Relaxed structures: CsKH6SnO6

Biaxial strain was applied to CsKH6SnO6 in the (0001) plane. Positive strain is tensile. The atoms and the rest of the lattice relaxed, so that the only stress is the imposed one.

CsKH6SnO6 (R3), relaxed in r2SCAN (VASP):
{"group": "R3", "cell": {"a": 6.945, "c": 12.55}, "sites": [["Cs", "3a", 0, 0, 0.3018], ["H", "9b", 0.0224, 0.5726, 0.8028], ["H", "9b", 0.1044, 0.353, 0.529], ["K", "3a", 0, 0, 0.7025], ["O", "9b", 0.062, 0.476, 0.7633], ["O", "9b", 0.1487, 0.7635, 0.5707], ["Sn", "3a", 0, 0, 0.9983]]}

CsKH6SnO6 (R3), +1% biaxial strain in the (0001) plane, relaxed in r2SCAN (VASP):
{"group": "R3", "cell": {"a": 7.006, "c": 12.39}, "sites": [["Cs", "3a", 0, 0, 0.3053], ["H", "9b", 0.0245, 0.576, 0.8035], ["H", "9b", 0.1031, 0.354, 0.5283], ["K", "3a", 0, 0, 0.7002], ["O", "9b", 0.064, 0.4795, 0.7643], ["O", "9b", 0.1513, 0.7642, 0.5693], ["Sn", "3a", 0, 0, 0.9982]]}

CsKH6SnO6 (R3), +1% biaxial strain in the (0001) plane, relaxed in PBE (VASP):
{"group": "R3", "cell": {"a": 7.269, "c": 12.156}, "sites": [["Cs", "3a", 0, 0, 0.3146], ["H", "9b", 0.0307, 0.5908, 0.8045], ["H", "9b", 0.097, 0.359, 0.5276], ["K", "3a", 0, 0, 0.6915], ["O", "9b", 0.0672, 0.4927, 0.7671], ["O", "9b", 0.1621, 0.7699, 0.566], ["Sn", "3a", 0, 0, 0.9982]]}

CsKH6SnO6 (R3), +2% biaxial strain in the (0001) plane, relaxed in r2SCAN (VASP):
{"group": "R3", "cell": {"a": 7.076, "c": 12.195}, "sites": [["Cs", "3a", 0, 0, 0.3098], ["H", "9b", 0.0269, 0.5804, 0.8045], ["H", "9b", 0.1011, 0.3552, 0.5273], ["K", "3a", 0, 0, 0.6972], ["O", "9b", 0.0662, 0.4838, 0.7658], ["O", "9b", 0.1548, 0.7653, 0.5675], ["Sn", "3a", 0, 0, 0.9979]]}

CsKH6SnO6 (R3), +2% biaxial strain in the (0001) plane, relaxed in PBE (VASP):
{"group": "R3", "cell": {"a": 7.341, "c": 11.984}, "sites": [["Cs", "3a", 0, 0, 0.3187], ["H", "9b", 0.0324, 0.5953, 0.8049], ["H", "9b", 0.0946, 0.3603, 0.5271], ["K", "3a", 0, 0, 0.6891], ["O", "9b", 0.0692, 0.4975, 0.7684], ["O", "9b", 0.1662, 0.7717, 0.5643], ["Sn", "3a", 0, 0, 0.9981]]}

CsKH6SnO6 (R3), +3% biaxial strain in the (0001) plane, relaxed in r2SCAN (VASP):
{"group": "R3", "cell": {"a": 7.145, "c": 11.995}, "sites": [["Cs", "3a", 0, 0, 0.3146], ["H", "9b", 0.029, 0.5851, 0.8053], ["H", "9b", 0.0987, 0.3565, 0.5265], ["K", "3a", 0, 0, 0.6939], ["O", "9b", 0.0684, 0.4885, 0.7673], ["O", "9b", 0.1586, 0.7668, 0.5655], ["Sn", "3a", 0, 0, 0.9978]]}

CsKH6SnO6 (R3), +3% biaxial strain in the (0001) plane, relaxed in PBE (VASP):
{"group": "R3", "cell": {"a": 7.413, "c": 11.808}, "sites": [["Cs", "3a", 0, 0, 0.323], ["H", "9b", 0.0339, 0.5998, 0.8052], ["H", "9b", 0.0918, 0.3614, 0.5267], ["K", "3a", 0, 0, 0.6866], ["O", "9b", 0.0712, 0.5023, 0.7698], ["O", "9b", 0.1706, 0.7737, 0.5624], ["Sn", "3a", 0, 0, 0.998]]}

CsKH6SnO6 (R3), +3% biaxial strain in the (0001) plane, other dimensions held, relaxed in r2SCAN (VASP):
{"group": "R3", "cell": {"a": 7.145, "c": 12.587}, "sites": [["Cs", "3a", 0, 0, 0.3053], ["H", "9b", 0.0295, 0.5791, 0.8012], ["H", "9b", 0.1062, 0.3593, 0.5309], ["K", "3a", 0, 0, 0.6997], ["O", "9b", 0.0667, 0.4839, 0.7624], ["O", "9b", 0.1553, 0.7637, 0.571], ["Sn", "3a", 0, 0, 0.9985]]}

CsKH6SnO6 (R3), +3% biaxial strain in the (0001) plane, other dimensions held, relaxed in PBE (VASP):
{"group": "R3", "cell": {"a": 7.413, "c": 12.347}, "sites": [["Cs", "3a", 0, 0, 0.3149], ["H", "9b", 0.0363, 0.5946, 0.802], ["H", "9b", 0.0998, 0.3648, 0.5303], ["K", "3a", 0, 0, 0.6912], ["O", "9b", 0.07, 0.4973, 0.7652], ["O", "9b", 0.1664, 0.77, 0.5677], ["Sn", "3a", 0, 0, 0.9985]]}
